Computed properties of Cs2TlI3 (Immm)

Cs2TlI3 was built from K2TlBr3 (Immm) by replacing K by Cs, then replacing Br by I.

How was it computed?
HSE06: hybrid DFT (VASP), gave the structure
r2SCAN: meta-GGA DFT (VASP), relaxed for itself
PET-OMAD-S: machine-learned potential, relaxed for itself

Computing times, on virtual CPUs of a shared AMD EPYC server
Method | k-points | One run
HSE06 (VASP) | 3×3×3 | 8.1 min on 2 CPUs
r2SCAN (VASP) | 5×5×5 | 3.6 min on 1 CPU
rSCAN (VASP) | 5×5×5 | 7.3 min on 1 CPU
mTASK (VASP) | 5×5×5 | 3.4 min on 1 CPU
CAM-B3LYP (VASP) | 3×3×3 | 3.4 min on 8 CPUs
PET-OMAD-S | n/a | under 1 s on 1 CPU
One run is the wall time to compute the 6-atom cell from scratch, at fixed geometry with those k-points, plus any analysis of its bands, orbitals and charges, which differs between methods. Semilocal runs correct the energies, forces and stresses of HSE06 (VASP) for a coarse k-mesh, and a single run's time leaves them out.

Spin-orbit coupling is left out of the properties listed below, though the crystal holds I and Tl. The formation energy's elemental references include the I2 molecule. The HSE06 k-mesh is coarse, which can put its gap about 0.05 eV off.

Where are the atoms?
The crystal is orthorhombic (Immm). Its primitive cell in POSCAR format:
Cs2TlI3
1.0
-5.3391 0 0
0 7.6113 0
2.6695 -3.8056 -8.0493
Cs I Tl
2 3 1
Direct
0.6691 0.6691 0.3381
0.3309 0.3309 0.6619
0 0.5 0
0.3485 0.8485 0.697
0.6515 0.1515 0.303
0 0 0

What does the calculation predict?
Band gap (eV): HSE06 gives 4.23, r2SCAN gives 3.79
Formation energy (eV/atom): HSE06 gives −1.426, r2SCAN gives −1.538, PET-OMAD-S gives −1.331
Volume per atom (Å³): HSE06 gives 54.52, r2SCAN gives 53.64, PET-OMAD-S gives 50.05
Bulk modulus (GPa): PET-OMAD-S gives 11
Harmonic-mean electron mass (m_e): r2SCAN gives 0.561
Harmonic-mean hole mass (m_e): r2SCAN gives 1.41

In HSE06 the gap is nearly direct. CAM-B3LYP typically makes a semiconductor's gap 2.5 eV too wide. The hybrid CAM-B3LYP in the program VASP disagrees on the band gap, giving 6.91 eV. mTASK in the program VASP disagrees on the band gap, giving 5.52 eV.

What is known of its stability?
At 0 K, PET-OMAD-S finds it unstable, with imaginary vibration at the zone centre (down to 27i cm⁻¹).